Relaxed structures: Ta3V2C5

Films of Ta3V2C5 with (110) faces were cut to different thicknesses. Each has the bulk's composition, and bare surfaces. Indices refer to the conventional cell of the ordered crystal (I4/mmm). On the cubic axes of the simpler crystal in which V and Ta aren't told apart, (110) is of the type {100}. The in-plane lattice was held at the bulk's, and all atoms relaxed.

Ta3V2C5 (I4/mmm), relaxed in PBEsol:
{"group": "I4/mmm", "cell": {"a": 3.072, "c": 21.635}, "sites": [["C", "2b", 0, 0, 0.5], ["C", "4e", 0, 0, 0.0992], ["C", "4e", 0, 0, 0.3024], ["Ta", "2a", 0, 0, 0], ["Ta", "4e", 0, 0, 0.1973], ["V", "4e", 0, 0, 0.4011]]}

The (110) surface of Ta3V2C5 (I4/mmm), 4.3 Å film, relaxed in r2SCAN:
20
Lattice="11.11 0.0038 0 -0.8599 4.2819 0 0 0 15.1723" pbc="T T F"
C 0 0 6.522
C 4.224 0.848 6.48
C 8.555 1.718 6.486
C 1.695 2.568 6.486
C 6.026 3.437 6.48
Ta 6.452 1.296 6.573
Ta -0.43 2.141 6.569
Ta 3.798 2.99 6.573
V 2.12 0.426 6.663
V 8.13 3.86 6.663
V 8.56 1.719 8.509
V 1.69 2.567 8.509
Ta 0 0 8.603
Ta 4.228 0.849 8.599
Ta 6.022 3.437 8.599
C 2.125 0.427 8.686
C 6.456 1.297 8.692
C -0.43 2.141 8.651
C 3.794 2.989 8.692
C 8.125 3.859 8.686

The (110) surface of Ta3V2C5 (I4/mmm), 4.3 Å film, relaxed in PBEsol:
20
Lattice="11.0334 -0.0001 0 -0.8554 4.2597 0 0 0 15.1723" pbc="T T F"
C 0 0 6.506
C 4.191 0.842 6.473
C 8.495 1.706 6.5
C 1.683 2.554 6.5
C 5.987 3.418 6.473
Ta 6.4 1.285 6.577
Ta -0.428 2.13 6.575
Ta 3.778 2.974 6.577
V 2.104 0.423 6.663
V 8.074 3.837 6.663
V 8.502 1.707 8.509
V 1.676 2.552 8.509
Ta 0 0 8.597
Ta 4.206 0.845 8.596
Ta 5.972 3.415 8.596
C 2.111 0.424 8.673
C 6.415 1.288 8.699
C -0.428 2.13 8.666
C 3.763 2.971 8.699
C 8.067 3.836 8.673

The (110) surface of Ta3V2C5 (I4/mmm), 6.5 Å film, relaxed in r2SCAN:
30
Lattice="11.11 0.0038 0 -0.8599 4.2819 0 0 0 17.3447" pbc="T T F"
C 0 0 6.44
C 4.215 0.846 6.399
C 6.036 3.439 6.399
C 8.552 1.717 6.473
C 1.698 2.568 6.473
Ta 6.465 1.298 6.601
Ta -0.43 2.141 6.628
Ta 3.785 2.987 6.601
V 2.108 0.423 6.708
V 8.142 3.862 6.708
Ta 0 0 8.672
C 2.118 0.425 8.672
Ta 4.225 0.848 8.672
C 6.442 1.294 8.672
V 8.546 1.716 8.672
C -0.43 2.141 8.672
V 1.704 2.569 8.672
C 3.808 2.992 8.672
Ta 6.025 3.437 8.672
C 8.132 3.86 8.672
V 2.108 0.423 10.637
V 8.142 3.862 10.637
Ta 6.465 1.298 10.744
Ta -0.43 2.141 10.717
Ta 3.785 2.987 10.744
C 0 0 10.905
C 4.215 0.846 10.945
C 8.552 1.717 10.871
C 1.698 2.568 10.871
C 6.036 3.439 10.945

The (110) surface of Ta3V2C5 (I4/mmm), 6.5 Å film, relaxed in PBEsol:
30
Lattice="11.0334 -0.0001 0 -0.8554 4.2597 0 0 0 17.3447" pbc="T T F"
C 0 0 6.447
C 4.184 0.84 6.405
C 5.994 3.419 6.405
C 8.494 1.706 6.494
C 1.684 2.554 6.494
Ta 6.409 1.287 6.608
Ta -0.428 2.13 6.632
Ta 3.769 2.973 6.608
V 2.097 0.421 6.714
V 8.081 3.838 6.714
Ta 0 0 8.672
C 2.107 0.423 8.672
Ta 4.206 0.845 8.672
C 6.406 1.286 8.672
V 8.491 1.705 8.672
C -0.428 2.13 8.672
V 1.687 2.555 8.672
C 3.772 2.973 8.672
Ta 5.972 3.415 8.672
C 8.071 3.837 8.672
V 2.097 0.421 10.63
V 8.081 3.838 10.63
Ta 6.409 1.287 10.737
Ta -0.428 2.13 10.713
Ta 3.769 2.973 10.737
C 0 0 10.898
C 4.184 0.84 10.94
C 8.494 1.706 10.851
C 1.684 2.554 10.851
C 5.994 3.419 10.94

The (110) surface of Ta3V2C5 (I4/mmm), 8.7 Å film, relaxed in r2SCAN:
40
Lattice="11.11 0.0038 0 -0.8599 4.2819 0 0 0 19.517" pbc="T T F"
C 4.221 0.848 6.42
C 6.029 3.438 6.42
C 0 0 6.465
C 8.557 1.718 6.504
C 1.693 2.567 6.504
Ta 6.456 1.296 6.574
Ta -0.43 2.141 6.617
Ta 3.794 2.989 6.574
V 2.096 0.421 6.716
V 8.155 3.865 6.716
C 2.117 0.425 8.647
C 6.437 1.293 8.609
C -0.43 2.141 8.635
C 3.813 2.993 8.609
C 8.133 3.861 8.647
Ta 0 0 8.733
Ta 4.209 0.845 8.718
Ta 6.041 3.44 8.718
V 8.53 1.713 8.767
V 1.721 2.573 8.767
V 2.15 0.432 10.75
V 8.1 3.854 10.75
Ta 6.471 1.299 10.799
Ta -0.43 2.141 10.784
Ta 3.779 2.986 10.799
C 0 0 10.882
C 4.243 0.852 10.908
C 8.563 1.72 10.87
C 1.687 2.566 10.87
C 6.007 3.434 10.908
V 8.585 1.724 12.801
V 1.666 2.562 12.801
Ta 0 0 12.9
Ta 4.224 0.848 12.943
Ta 6.026 3.437 12.943
C 2.123 0.426 13.013
C 8.127 3.859 13.013
C 6.459 1.297 13.097
C -0.43 2.141 13.052
C 3.791 2.989 13.097

The (110) surface of Ta3V2C5 (I4/mmm), 8.7 Å film, relaxed in PBEsol:
40
Lattice="11.0334 -0.0001 0 -0.8554 4.2597 0 0 0 19.517" pbc="T T F"
C 4.189 0.841 6.43
C 5.989 3.418 6.43
C 0 0 6.475
C 8.497 1.706 6.525
C 1.681 2.553 6.525
Ta 6.403 1.286 6.586
Ta -0.428 2.13 6.627
Ta 3.775 2.974 6.586
V 2.086 0.419 6.729
V 8.092 3.841 6.729
C 6.402 1.286 8.619
C -0.428 2.13 8.643
C 3.777 2.974 8.619
Ta 0 0 8.734
C 2.105 0.423 8.659
Ta 4.192 0.842 8.719
Ta 5.986 3.418 8.719
C 8.073 3.837 8.659
V 8.478 1.702 8.764
V 1.7 2.557 8.764
V 2.128 0.427 10.753
Ta 6.414 1.288 10.798
Ta -0.428 2.13 10.783
Ta 3.764 2.972 10.798
V 8.05 3.832 10.753
C 0 0 10.874
C 4.204 0.844 10.898
C 8.501 1.707 10.858
C 1.677 2.553 10.858
C 5.974 3.415 10.898
V 8.519 1.711 12.788
V 1.659 2.549 12.788
Ta 0 0 12.89
Ta 4.203 0.844 12.931
Ta 5.975 3.416 12.931
C 2.108 0.423 12.992
C -0.428 2.13 13.042
C 8.07 3.836 12.992
C 6.417 1.289 13.087
C 3.761 2.971 13.087
